Relaxed structures: MnGaSi

Biaxial strain was applied to MnGaSi in the (001) plane. Positive strain is tensile. Indices refer to the conventional cell of the ordered crystal (I4/mmm). The atoms and the rest of the lattice relaxed, so that the only stress is the imposed one.

MnGaSi (I4/mmm), relaxed in SG4 (VASP):
{"group": "I4/mmm", "cell": {"a": 2.925, "c": 18.461}, "sites": [["Ga", "4e", 0, 0, 0.432], ["Mn", "4e", 0, 0, 0.1539], ["Si", "4e", 0, 0, 0.2885]]}

MnGaSi (I4/mmm), relaxed in BLYP (VASP):
{"group": "I4/mmm", "cell": {"a": 3.024, "c": 18.908}, "sites": [["Ga", "4e", 0, 0, 0.4312], ["Mn", "4e", 0, 0, 0.1555], ["Si", "4e", 0, 0, 0.2886]]}

MnGaSi (I4/mmm), relaxed in HSE06 (our DFT code):
{"group": "I4/mmm", "cell": {"a": 2.934, "c": 18.289}, "sites": [["Ga", "4e", 0, 0, 0.4303], ["Mn", "4e", 0, 0, 0.1538], ["Si", "4e", 0, 0, 0.289]]}

MnGaSi (I4/mmm), relaxed in HISS (our DFT code):
{"group": "I4/mmm", "cell": {"a": 2.916, "c": 18.171}, "sites": [["Ga", "4e", 0, 0, 0.4301], ["Mn", "4e", 0, 0, 0.1535], ["Si", "4e", 0, 0, 0.2893]]}

MnGaSi (I4/mmm), relaxed in LDA (CP2K):
{"group": "I4/mmm", "cell": {"a": 2.9, "c": 18.261}, "sites": [["Ga", "4e", 0, 0, 0.432], ["Mn", "4e", 0, 0, 0.1536], ["Si", "4e", 0, 0, 0.2888]]}

MnGaSi (I4/mmm), -2% biaxial strain in the (001) plane, relaxed in r2SCAN (our DFT code):
{"group": "I4/mmm", "cell": {"a": 2.882, "c": 18.577}, "sites": [["Ga", "4e", 0, 0, 0.432], ["Mn", "4e", 0, 0, 0.1538], ["Si", "4e", 0, 0, 0.2888]]}

MnGaSi (I4/mmm), -2% biaxial strain in the (001) plane, relaxed in PBEsol (our DFT code):
{"group": "I4/mmm", "cell": {"a": 2.868, "c": 18.704}, "sites": [["Ga", "4e", 0, 0, 0.4328], ["Mn", "4e", 0, 0, 0.1539], ["Si", "4e", 0, 0, 0.2889]]}

MnGaSi (I4/mmm), -2% biaxial strain in the (001) plane, relaxed in SG4 (VASP):
{"group": "I4/mmm", "cell": {"a": 2.866, "c": 18.729}, "sites": [["Ga", "4e", 0, 0, 0.4329], ["Mn", "4e", 0, 0, 0.1539], ["Si", "4e", 0, 0, 0.2888]]}

MnGaSi (I4/mmm), -2% biaxial strain in the (001) plane, relaxed in HSE06 (our DFT code):
{"group": "I4/mmm", "cell": {"a": 2.876, "c": 18.504}, "sites": [["Ga", "4e", 0, 0, 0.4309], ["Mn", "4e", 0, 0, 0.1537], ["Si", "4e", 0, 0, 0.2895]]}

MnGaSi (I4/mmm), -2% biaxial strain in the (001) plane, relaxed in HISS (our DFT code):
{"group": "I4/mmm", "cell": {"a": 2.858, "c": 18.36}, "sites": [["Ga", "4e", 0, 0, 0.4308], ["Mn", "4e", 0, 0, 0.1532], ["Si", "4e", 0, 0, 0.2898]]}

MnGaSi (I4/mmm), -1% biaxial strain in the (001) plane, relaxed in r2SCAN (our DFT code):
{"group": "I4/mmm", "cell": {"a": 2.911, "c": 18.442}, "sites": [["Ga", "4e", 0, 0, 0.4315], ["Mn", "4e", 0, 0, 0.1537], ["Si", "4e", 0, 0, 0.2886]]}

MnGaSi (I4/mmm), -1% biaxial strain in the (001) plane, relaxed in PBEsol (our DFT code):
{"group": "I4/mmm", "cell": {"a": 2.897, "c": 18.573}, "sites": [["Ga", "4e", 0, 0, 0.4324], ["Mn", "4e", 0, 0, 0.154], ["Si", "4e", 0, 0, 0.2887]]}

MnGaSi (I4/mmm), -1% biaxial strain in the (001) plane, relaxed in SG4 (VASP):
{"group": "I4/mmm", "cell": {"a": 2.896, "c": 18.598}, "sites": [["Ga", "4e", 0, 0, 0.4325], ["Mn", "4e", 0, 0, 0.154], ["Si", "4e", 0, 0, 0.2886]]}

MnGaSi (I4/mmm), -1% biaxial strain in the (001) plane, relaxed in HSE06 (our DFT code):
{"group": "I4/mmm", "cell": {"a": 2.905, "c": 18.385}, "sites": [["Ga", "4e", 0, 0, 0.4306], ["Mn", "4e", 0, 0, 0.1537], ["Si", "4e", 0, 0, 0.2893]]}

MnGaSi (I4/mmm), -1% biaxial strain in the (001) plane, relaxed in HISS (our DFT code):
{"group": "I4/mmm", "cell": {"a": 2.887, "c": 18.261}, "sites": [["Ga", "4e", 0, 0, 0.4305], ["Mn", "4e", 0, 0, 0.1533], ["Si", "4e", 0, 0, 0.2896]]}

MnGaSi (I4/mmm), +1% biaxial strain in the (001) plane, relaxed in r2SCAN (our DFT code):
{"group": "I4/mmm", "cell": {"a": 2.97, "c": 18.207}, "sites": [["Ga", "4e", 0, 0, 0.4307], ["Mn", "4e", 0, 0, 0.1535], ["Si", "4e", 0, 0, 0.2882]]}

MnGaSi (I4/mmm), +1% biaxial strain in the (001) plane, relaxed in PBEsol (our DFT code):
{"group": "I4/mmm", "cell": {"a": 2.955, "c": 18.309}, "sites": [["Ga", "4e", 0, 0, 0.4315], ["Mn", "4e", 0, 0, 0.1538], ["Si", "4e", 0, 0, 0.2884]]}

MnGaSi (I4/mmm), +1% biaxial strain in the (001) plane, relaxed in SG4 (VASP):
{"group": "I4/mmm", "cell": {"a": 2.954, "c": 18.331}, "sites": [["Ga", "4e", 0, 0, 0.4316], ["Mn", "4e", 0, 0, 0.1538], ["Si", "4e", 0, 0, 0.2883]]}

MnGaSi (I4/mmm), +1% biaxial strain in the (001) plane, relaxed in HSE06 (our DFT code):
{"group": "I4/mmm", "cell": {"a": 2.964, "c": 18.202}, "sites": [["Ga", "4e", 0, 0, 0.43], ["Mn", "4e", 0, 0, 0.1539], ["Si", "4e", 0, 0, 0.2888]]}

MnGaSi (I4/mmm), +1% biaxial strain in the (001) plane, relaxed in HISS (our DFT code):
{"group": "I4/mmm", "cell": {"a": 2.945, "c": 18.088}, "sites": [["Ga", "4e", 0, 0, 0.4298], ["Mn", "4e", 0, 0, 0.1536], ["Si", "4e", 0, 0, 0.2891]]}

MnGaSi (I4/mmm), +2% biaxial strain in the (001) plane, relaxed in r2SCAN (our DFT code):
{"group": "I4/mmm", "cell": {"a": 3.0, "c": 18.112}, "sites": [["Ga", "4e", 0, 0, 0.4304], ["Mn", "4e", 0, 0, 0.1534], ["Si", "4e", 0, 0, 0.288]]}

MnGaSi (I4/mmm), +2% biaxial strain in the (001) plane, relaxed in PBEsol (our DFT code):
{"group": "I4/mmm", "cell": {"a": 2.985, "c": 18.182}, "sites": [["Ga", "4e", 0, 0, 0.4311], ["Mn", "4e", 0, 0, 0.1536], ["Si", "4e", 0, 0, 0.2882]]}

MnGaSi (I4/mmm), +2% biaxial strain in the (001) plane, relaxed in SG4 (VASP):
{"group": "I4/mmm", "cell": {"a": 2.983, "c": 18.205}, "sites": [["Ga", "4e", 0, 0, 0.4312], ["Mn", "4e", 0, 0, 0.1536], ["Si", "4e", 0, 0, 0.2882]]}

MnGaSi (I4/mmm), +2% biaxial strain in the (001) plane, relaxed in BLYP (VASP):
{"group": "I4/mmm", "cell": {"a": 3.085, "c": 18.675}, "sites": [["Ga", "4e", 0, 0, 0.4303], ["Mn", "4e", 0, 0, 0.1553], ["Si", "4e", 0, 0, 0.2881]]}

MnGaSi (I4/mmm), +2% biaxial strain in the (001) plane, relaxed in HSE06 (our DFT code):
{"group": "I4/mmm", "cell": {"a": 2.993, "c": 18.123}, "sites": [["Ga", "4e", 0, 0, 0.4297], ["Mn", "4e", 0, 0, 0.154], ["Si", "4e", 0, 0, 0.2885]]}

MnGaSi (I4/mmm), +2% biaxial strain in the (001) plane, relaxed in HISS (our DFT code):
{"group": "I4/mmm", "cell": {"a": 2.974, "c": 18.013}, "sites": [["Ga", "4e", 0, 0, 0.4295], ["Mn", "4e", 0, 0, 0.1538], ["Si", "4e", 0, 0, 0.2889]]}

MnGaSi (I4/mmm), +2% biaxial strain in the (001) plane, relaxed in LDA (CP2K):
{"group": "I4/mmm", "cell": {"a": 2.958, "c": 18.001}, "sites": [["Ga", "4e", 0, 0, 0.4312], ["Mn", "4e", 0, 0, 0.1533], ["Si", "4e", 0, 0, 0.2884]]}

MnGaSi (I4/mmm), +2% biaxial strain in the (001) plane, other dimensions held, relaxed in r2SCAN (our DFT code):
{"group": "I4/mmm", "cell": {"a": 3.0, "c": 18.321}, "sites": [["Ga", "4e", 0, 0, 0.4301], ["Mn", "4e", 0, 0, 0.1541], ["Si", "4e", 0, 0, 0.288]]}

MnGaSi (I4/mmm), +2% biaxial strain in the (001) plane, other dimensions held, relaxed in PBEsol (our DFT code):
{"group": "I4/mmm", "cell": {"a": 2.985, "c": 18.438}, "sites": [["Ga", "4e", 0, 0, 0.4309], ["Mn", "4e", 0, 0, 0.1544], ["Si", "4e", 0, 0, 0.2882]]}

MnGaSi (I4/mmm), +2% biaxial strain in the (001) plane, other dimensions held, relaxed in SG4 (VASP):
{"group": "I4/mmm", "cell": {"a": 2.983, "c": 18.464}, "sites": [["Ga", "4e", 0, 0, 0.431], ["Mn", "4e", 0, 0, 0.1544], ["Si", "4e", 0, 0, 0.2881]]}

MnGaSi (I4/mmm), +2% biaxial strain in the (001) plane, other dimensions held, relaxed in HSE06 (our DFT code):
{"group": "I4/mmm", "cell": {"a": 2.993, "c": 18.287}, "sites": [["Ga", "4e", 0, 0, 0.4294], ["Mn", "4e", 0, 0, 0.1544], ["Si", "4e", 0, 0, 0.2885]]}

MnGaSi (I4/mmm), +2% biaxial strain in the (001) plane, other dimensions held, relaxed in HISS (our DFT code):
{"group": "I4/mmm", "cell": {"a": 2.974, "c": 18.173}, "sites": [["Ga", "4e", 0, 0, 0.4292], ["Mn", "4e", 0, 0, 0.1541], ["Si", "4e", 0, 0, 0.2889]]}
